Relaxed structures: CaBe2Ge2

Films of CaBe2Ge2 with (100) faces were cut to different thicknesses. Each has the bulk's composition, and bare surfaces. The in-plane lattice was held at the bulk's, and all atoms relaxed.

CaBe2Ge2 (P4/nmm), relaxed in PBE (GPAW):
{"group": "P4/nmm", "origin": 2, "cell": {"a": 4.033, "c": 9.909}, "sites": [["Be", "2b", 0.25, 0.75, 0.5], ["Be", "2c", 0.25, 0.25, 0.8644], ["Ca", "2c", 0.25, 0.25, 0.256], ["Ge", "2a", 0.25, 0.75, 0], ["Ge", "2c", 0.25, 0.25, 0.6317]]}

The (100) surface of CaBe2Ge2 (P4/nmm), 6.0 Å film, relaxed in PBE (GPAW):
15
Lattice="4.033 0 0 0 9.9089 0 0 0 17.033" pbc="T T F"
Ge 2.017 0.019 6.308
Ge 0 6.218 6.423
Ca 0 2.414 6.507
Be 0 8.571 6.455
Be 2.017 5.149 6.857
Be 2.017 1.208 8.517
Ge 2.017 3.529 8.517
Be 0 4.99 8.517
Ca 2.017 7.551 8.517
Ge 0 9.841 8.517
Be 2.017 5.149 10.176
Ca 0 2.414 10.526
Ge 0 6.218 10.61
Be 0 8.571 10.578
Ge 2.017 0.019 10.725

The (100) surface of CaBe2Ge2 (P4/nmm), 8.1 Å film, relaxed in PBE (GPAW):
20
Lattice="4.033 0 0 0 9.9089 0 0 0 19.0496" pbc="T T F"
Ge 2.017 0.019 6.323
Ge 0 6.199 6.417
Ca 0 2.557 6.52
Be 0 8.514 6.461
Be 2.017 5.121 6.837
Ge 0 9.878 8.412
Be 2.017 1.296 8.484
Ge 2.017 3.598 8.528
Be 0 4.987 8.507
Ca 2.017 7.478 8.515
Ca 0 2.431 10.534
Be 2.017 4.922 10.542
Ge 0 6.311 10.521
Ge 2.017 0.031 10.637
Be 0 8.613 10.566
Be 0 4.788 12.213
Ca 2.017 7.352 12.53
Be 2.017 1.395 12.589
Ge 2.017 3.71 12.632
Ge 0 9.889 12.727

The (100) surface of CaBe2Ge2 (P4/nmm), 10.1 Å film, relaxed in PBE (GPAW):
25
Lattice="4.033 0 0 0 9.9089 0 0 0 21.0661" pbc="T T F"
Ge 2.017 9.899 6.334
Ge 0 6.177 6.399
Be 0 8.505 6.443
Ca 0 2.529 6.52
Be 2.017 5.112 6.822
Ge 0 9.879 8.409
Be 2.017 1.284 8.462
Ge 2.017 3.601 8.529
Be 0 5.015 8.519
Ca 2.017 7.452 8.517
Ge 2.017 0.01 10.533
Ca 0 2.466 10.533
Be 2.017 4.975 10.533
Ge 0 6.266 10.533
Be 0 8.598 10.533
Ge 2.017 3.601 12.537
Be 0 5.015 12.547
Ca 2.017 7.452 12.55
Be 2.017 1.284 12.604
Ge 0 9.879 12.657
Be 2.017 5.112 14.244
Ca 0 2.529 14.546
Be 0 8.505 14.623
Ge 0 6.177 14.667
Ge 2.017 9.899 14.732

The (100) surface of CaBe2Ge2 (P4/nmm), 12.1 Å film, relaxed in PBE (GPAW):
30
Lattice="4.033 0 0 0 9.9089 0 0 0 23.0826" pbc="T T F"
Ge 2.017 0.004 6.346
Ge 0 6.17 6.441
Ca 0 2.589 6.527
Be 0 8.477 6.463
Be 2.017 5.103 6.829
Ge 0 9.88 8.401
Be 2.017 1.31 8.463
Ge 2.017 3.597 8.527
Ca 2.017 7.434 8.52
Be 0 4.995 8.554
Ge 2.017 0.005 10.546
Ca 0 2.502 10.536
Be 2.017 4.95 10.538
Be 0 8.571 10.504
Ge 0 6.266 10.556
Ge 2.017 3.643 12.527
Be 0 4.958 12.544
Ca 2.017 7.407 12.546
Ge 0 9.903 12.536
Be 2.017 1.338 12.579
Be 2.017 4.914 14.528
Ca 0 2.475 14.562
Ge 0 6.312 14.556
Be 0 8.599 14.619
Ge 2.017 0.029 14.681
Be 0 4.806 16.254
Be 2.017 1.431 16.62
Ge 2.017 3.739 16.642
Ca 2.017 7.32 16.555
Ge 0 9.905 16.736
